Computed properties of Ce6IrO12 (R-3)

This crystal was modelled from La6IrO12 (R-3) by replacing La by Ce.

We optimised the atoms and lattice with plane-wave PBEsol in our DFT code, keeping the symmetry. For comparison we relaxed it with the machine-learned potential SevenNet-0 and r2SCAN (our DFT code).

Computing times, on virtual CPUs of a shared AMD EPYC server
Method | k-points | One run
PBEsol (our DFT code) | 5×5×5 | 50 s on 8 CPUs
r2SCAN (our DFT code) | 5×5×5 | 70 s on 8 CPUs
HSE06 (our DFT code) | 5×5×5 | 14 min on 16 CPUs
HSE06 (VASP) | 3×3×3 | not given
SevenNet-0 | n/a | under 1 s on 1 CPU
One run is the wall time to compute the 19-atom cell from scratch, at fixed geometry with those k-points, plus any analysis of its bands, orbitals and charges, which differs between methods.

PBEsol: Without U the 4f levels lie too near the Fermi level. r2SCAN: Without U the 4f levels lie too near the Fermi level. Bulk Ce6IrO12 was computed with parallel spins. At its relaxed geometry under PBEsol, the lower of two antiparallel starts ends about 15 meV per magnetic atom higher, and no other order was tried.

The crystal is trigonal (R-3). Its primitive cell in extended XYZ format, in Å:
19
Lattice="3.1229 2.8912 5.0078 3.1229 -5.7825 0 3.1229 2.8912 -5.0078" pbc="T T T"
O 5.597 -1.955 0.755
O 3.771 1.955 -0.755
O 5.597 1.632 1.316
O 3.771 -1.632 -1.316
O 5.597 0.324 -2.071
O 3.771 -0.324 2.071
O 4.075 1.134 -4.418
O 5.294 -1.134 4.418
O 4.075 -4.393 1.227
O 5.294 4.393 -1.227
O 4.075 3.259 3.191
O 5.294 -3.259 -3.191
Ce 3.195 -2.232 0.769
Ce 6.174 2.232 -0.769
Ce 3.195 1.782 1.549
Ce 6.174 -1.782 -1.549
Ce 3.195 0.45 -2.317
Ce 6.174 -0.45 2.317
Ir 0 0 0

Property | PBEsol | SevenNet-0 | r2SCAN
Formation energy (eV/atom) | −3.055 | −3.094 | −3.308
Spin moment per atom (μB) | 0.16 | n/a | 0.16
Volume per atom (Å³) | 14.28 | 14.77 | 14.66
Bulk modulus (GPa) | n/a | 138 | n/a

It has no band gap in PBEsol. It has none in HSE06 either.

At 0 K, SevenNet-0 finds no imaginary vibration at the zone centre.